Relaxed structures: In2AlP3

One point defect at a time was put into In2AlP3: Al vacancy; P vacancy (next to 3 Al and 1 In); F interstitial. The perfect cell has 24 atoms. Its lattice was held, and the atoms relaxed.

A neutral F interstitial in In2AlP3 (P3m1), 24-atom cell, relaxed in PBE (Quantum ESPRESSO):
{"group": "P3m1", "cell": {"a": 8.202, "c": 10.063}, "sites": [["Al", "1b", "1/3", "2/3", 0.0298], ["Al", "3d", 0.3356, 0.1678, 0.9941], ["F", "1b", "1/3", "2/3", 0.211], ["In", "1a", 0, 0, 0.3244], ["In", "1c", "2/3", "1/3", 0.6698], ["In", "3d", 0.0002, 0.5001, 0.3164], ["In", "3d", 0.1703, 0.3407, 0.6703], ["P", "1a", 0, 0, 0.0659], ["P", "1b", "1/3", "2/3", 0.7781], ["P", "1c", "2/3", "1/3", 0.417], ["P", "3d", 0.1668, 0.3336, 0.4169], ["P", "3d", 0.3312, 0.1656, 0.7587], ["P", "3d", 0.5063, 0.0126, 0.0597]]}
